Relaxed structures: PdNi3B2

One point defect at a time was put into PdNi3B2: Pd-on-Ni antisite (site 2 of 2); Pd vacancy. The perfect cell has 36 atoms. Its lattice was held, and the atoms relaxed.

PdNi3B2 (Fmm2), relaxed in r2SCAN+rVV10:
{"group": "Fmm2", "cell": {"a": 4.372, "b": 7.192, "c": 7.103}, "sites": [["B", "8b", 0.25, 0.25, 0.2573], ["Ni", "4a", 0, 0, 0.3228], ["Ni", "8c", 0, 0.1715, 0.9996], ["Pd", "4a", 0, 0, 0.6634]]}

A neutral Pd-on-Ni antisite (site 2 of 2) in PdNi3B2 (Fmm2), 36-atom cell, relaxed in r2SCAN:
{"group": "Amm2", "cell": {"a": 7.208, "b": 13.168, "c": 7.115}, "sites": [["B", "8f", 0.2424, 0.0922, 0.0878], ["B", "8f", 0.2476, 0.0818, 0.5916], ["B", "8f", 0.2499, 0.2497, 0.0895], ["Ni", "2a", 0, 0, 0.6613], ["Ni", "4c", 0.1705, 0, 0.3364], ["Ni", "4c", 0.3237, 0, 0.8338], ["Ni", "4d", 0, 0.1688, 0.1565], ["Ni", "4e", 0.5, 0.1668, 0.654], ["Ni", "8f", 0.1704, 0.1669, 0.8308], ["Ni", "8f", 0.3273, 0.1669, 0.3329], ["Pd", "2a", 0, 0, 0.0034], ["Pd", "2b", 0.5, 0, 0.1586], ["Pd", "2b", 0.5, 0, 0.5104], ["Pd", "4d", 0, 0.1654, 0.4969], ["Pd", "4e", 0.5, 0.171, 0.9905]]}

A neutral Pd-on-Ni antisite (site 2 of 2) in PdNi3B2 (Fmm2), 36-atom cell, relaxed in PBEsol:
{"group": "Amm2", "cell": {"a": 7.175, "b": 13.127, "c": 7.108}, "sites": [["B", "8f", 0.243, 0.0912, 0.4207], ["B", "8f", 0.2479, 0.0823, 0.9244], ["B", "8f", 0.2498, 0.2499, 0.4225], ["Ni", "2a", 0, 0, 0.9946], ["Ni", "4c", 0.1701, 0, 0.6693], ["Ni", "4c", 0.3244, 0, 0.1669], ["Ni", "4d", 0, 0.1686, 0.4905], ["Ni", "4e", 0.5, 0.1666, 0.9885], ["Ni", "8f", 0.1702, 0.1669, 0.1644], ["Ni", "8f", 0.3277, 0.1669, 0.6663], ["Pd", "2a", 0, 0, 0.336], ["Pd", "2b", 0.5, 0, 0.4923], ["Pd", "2b", 0.5, 0, 0.8433], ["Pd", "4d", 0, 0.1655, 0.8304], ["Pd", "4e", 0.5, 0.1711, 0.3246]]}

A neutral Pd-on-Ni antisite (site 2 of 2) in PdNi3B2 (Fmm2), 36-atom cell, relaxed in r2SCAN+rVV10:
{"group": "Amm2", "cell": {"a": 7.192, "b": 13.116, "c": 7.103}, "sites": [["B", "8f", 0.2425, 0.0919, 0.0878], ["B", "8f", 0.2477, 0.0821, 0.5916], ["B", "8f", 0.25, 0.2499, 0.0895], ["Ni", "2a", 0, 0, 0.6614], ["Ni", "4c", 0.17, 0, 0.3362], ["Ni", "4c", 0.3243, 0, 0.8339], ["Ni", "4d", 0, 0.1688, 0.1567], ["Ni", "4e", 0.5, 0.1669, 0.6544], ["Ni", "8f", 0.1699, 0.1669, 0.8309], ["Ni", "8f", 0.3278, 0.1669, 0.3329], ["Pd", "2a", 0, 0, 0.0027], ["Pd", "2b", 0.5, 0, 0.1592], ["Pd", "2b", 0.5, 0, 0.5102], ["Pd", "4d", 0, 0.1654, 0.4964], ["Pd", "4e", 0.5, 0.1709, 0.9901]]}

A neutral Pd vacancy in PdNi3B2 (Fmm2), 36-atom cell, relaxed in r2SCAN:
{"group": "Amm2", "cell": {"a": 7.208, "b": 13.168, "c": 7.115}, "sites": [["B", "8f", 0.2492, 0.2494, 0.0919], ["B", "8f", 0.2523, 0.084, 0.0934], ["B", "8f", 0.2566, 0.0758, 0.5823], ["Ni", "2a", 0, 0, 0.6545], ["Ni", "2b", 0.5, 0, 0.1713], ["Ni", "4c", 0.1762, 0, 0.3378], ["Ni", "4c", 0.3327, 0, 0.8245], ["Ni", "4d", 0, 0.1656, 0.1585], ["Ni", "4e", 0.5, 0.1474, 0.6467], ["Ni", "8f", 0.1743, 0.1656, 0.8317], ["Ni", "8f", 0.3279, 0.1652, 0.3369], ["Pd", "2a", 0, 0, 0.9972], ["Pd", "4d", 0, 0.1675, 0.5009], ["Pd", "4e", 0.5, 0.1713, 0.9993]]}

A neutral Pd vacancy in PdNi3B2 (Fmm2), 36-atom cell, relaxed in PBEsol:
{"group": "Amm2", "cell": {"a": 7.175, "b": 13.127, "c": 7.108}, "sites": [["B", "8f", 0.2505, 0.2489, 0.9242], ["B", "8f", 0.2525, 0.083, 0.4264], ["B", "8f", 0.2558, 0.0763, 0.9157], ["Ni", "2a", 0, 0, 0.9892], ["Ni", "2b", 0.5, 0, 0.5088], ["Ni", "4c", 0.1756, 0, 0.6715], ["Ni", "4c", 0.3328, 0, 0.1586], ["Ni", "4d", 0, 0.1662, 0.4914], ["Ni", "4e", 0.5, 0.1484, 0.9811], ["Ni", "8f", 0.1739, 0.1655, 0.1653], ["Ni", "8f", 0.3285, 0.1655, 0.6691], ["Pd", "2a", 0, 0, 0.3313], ["Pd", "4d", 0, 0.1671, 0.8332], ["Pd", "4e", 0.5, 0.1705, 0.3329]]}

A neutral Pd vacancy in PdNi3B2 (Fmm2), 36-atom cell, relaxed in r2SCAN+rVV10:
{"group": "Amm2", "cell": {"a": 7.192, "b": 13.116, "c": 7.103}, "sites": [["B", "8f", 0.2497, 0.2499, 0.0917], ["B", "8f", 0.2525, 0.0836, 0.0934], ["B", "8f", 0.2568, 0.0759, 0.5822], ["Ni", "2a", 0, 0, 0.6551], ["Ni", "2b", 0.5, 0, 0.1739], ["Ni", "4c", 0.1755, 0, 0.338], ["Ni", "4c", 0.333, 0, 0.825], ["Ni", "4d", 0, 0.1658, 0.1585], ["Ni", "4e", 0.5, 0.1479, 0.6471], ["Ni", "8f", 0.1737, 0.1656, 0.8317], ["Ni", "8f", 0.3286, 0.1653, 0.3365], ["Pd", "2a", 0, 0, 0.997], ["Pd", "4d", 0, 0.1673, 0.5], ["Pd", "4e", 0.5, 0.1709, 0.9988]]}
